Relaxed structures: TaSn2Se6

Sheets with different numbers of layers were taken from layered TaSn2Se6, stacked as in the bulk. Each sheet stands free in vacuum, and its atoms and in-plane lattice relaxed.

A sheet of TaSn2Se6 (C2/m), 1 layer, relaxed in r2SCAN+D3(BJ):
9
Lattice="10.2617 -0.011 0 -0.6617 3.6363 0 0 0 16.3063" pbc="T T F"
Se 4.452 0.81 6.538
Se 0.695 2.005 6.621
Se 7.534 3.249 6.654
Sn 3 2.424 8.107
Ta 0 0 8.153
Sn 6.6 1.201 8.199
Se 2.066 0.376 9.653
Se 8.905 1.62 9.685
Se 5.148 2.815 9.768

A sheet of TaSn2Se6 (C2/m), 1 layer, relaxed in rVV10:
9
Lattice="10.4909 -0.005 0 -0.6743 3.7055 0 0 0 16.3063" pbc="T T F"
Se 4.557 0.829 6.491
Se 0.683 2.038 6.597
Se 7.736 3.322 6.625
Sn 3.072 2.473 8.101
Ta 0 0 8.153
Sn 6.745 1.227 8.205
Se 2.081 0.379 9.681
Se 9.133 1.662 9.709
Se 5.26 2.871 9.815

A sheet of TaSn2Se6 (C2/m), 2 layers, relaxed in r2SCAN+D3(BJ):
18
Lattice="10.2637 -0.0103 0 -0.6616 3.6358 0 0 0 22.4722" pbc="T T F"
Se 4.494 0.818 6.449
Se 0.708 2.007 6.616
Se 7.612 3.263 6.608
Sn 3.04 2.431 8.02
Sn 6.64 1.208 8.099
Ta 0.051 0.009 8.191
Se 2.135 0.388 9.613
Se 8.918 1.623 9.671
Se 5.194 2.823 9.674
Se 0.213 0.039 12.798
Se 6.753 1.229 12.801
Se 3.273 2.474 12.859
Ta 5.357 2.853 14.281
Sn 9.031 1.644 14.373
Sn 2.367 0.431 14.453
Se 4.699 0.855 15.856
Se 7.398 3.224 15.864
Se 0.913 2.044 16.024

A sheet of TaSn2Se6 (C2/m), 2 layers, relaxed in rVV10 (doubtful: the cells may differ in a second way, such as a distortion that only some of them made, so their differences needn't come from the stated change):
18
Lattice="10.486 -0.0125 0 -0.6766 3.7183 0 0 0 22.4722" pbc="T T F"
Se 4.592 0.836 6.297
Se 7.883 3.355 6.624
Se 0.594 2.029 6.714
Sn 3.08 2.481 7.9
Sn 6.747 1.228 7.998
Ta 0.051 0.009 8.43
Se 5.281 2.882 9.629
Se 2.191 0.399 9.679
Se 9.063 1.649 9.81
Se 6.947 1.264 12.662
Se 0.243 0.044 12.843
Se 3.333 2.527 12.793
Ta 5.473 2.917 14.042
Sn 9.263 1.686 14.474
Sn 2.443 0.445 14.572
Se 4.93 0.897 15.758
Se 7.45 3.276 15.848
Se 0.932 2.09 16.175
